Computed properties of Fe3RuZn2Ge2 (I4mm)

Fe3RuZn2Ge2 was built from Ru2ZnGe (P4/mmm; itself made from RuGa by substitution) by replacing 75% of the Ru by Fe in an ordered pattern.

How was it computed?
Structure relaxed by PBE in the program VASP. Relaxed separately: the machine-learned potential PET-OMat-S.

Computing times, on virtual CPUs of a shared server
Method | k-points | One run
PBE (VASP) | 8×8×8 | 13 min on 4 CPUs
PET-OMat-S | n/a | under 1 s on 1 CPU
One run is the wall time to compute the 8-atom cell from scratch, at fixed geometry with those k-points, plus any analysis of its bands, orbitals and charges, which differs between methods.

A machine-learned potential finds that this structure, once disturbed, distorts and gains at least 9 meV per atom. The density of states is a broadened average over interpolated bands, and can be 20% or more from the value at the Fermi level itself. The spins were started parallel, and another order may lie lower.

Where are the atoms?
{"space_group": "I4mm (No. 107)", "abc_angstrom": [4.192, 4.192, 11.667], "angles": [90, 90, 90], "sites": [["Zn", "4b", 0, 0.5, 0.0043], ["Ge", "4b", 0, 0.5, 0.2451], ["Fe", "2a", 0, 0, 0.1385], ["Fe", "2a", 0, 0, 0.6313], ["Fe", "2a", 0, 0, 0.3629], ["Ru", "2a", 0, 0, 0.8684]]}

What does the calculation predict?
Property | PBE | PET-OMat-S
Formation energy (eV/atom) | 0.038 | 0.043
Spin moment per atom (μB) | 0.35 | n/a
Volume per atom (Å³) | 12.82 | 12.73
Bulk modulus (GPa) | n/a | 127
Density of states within 0.4 eV of E_F (states/eV per atom) | 0.95 | n/a

It has no band gap in PBE, and the states at the Fermi level are mainly Fe d.

What is known of its stability?
At 0 K, PET-OMat-S finds it unstable, with imaginary vibration in a supercell of 64 atoms (down to 70i cm⁻¹). In PBE it is unstable against its elements.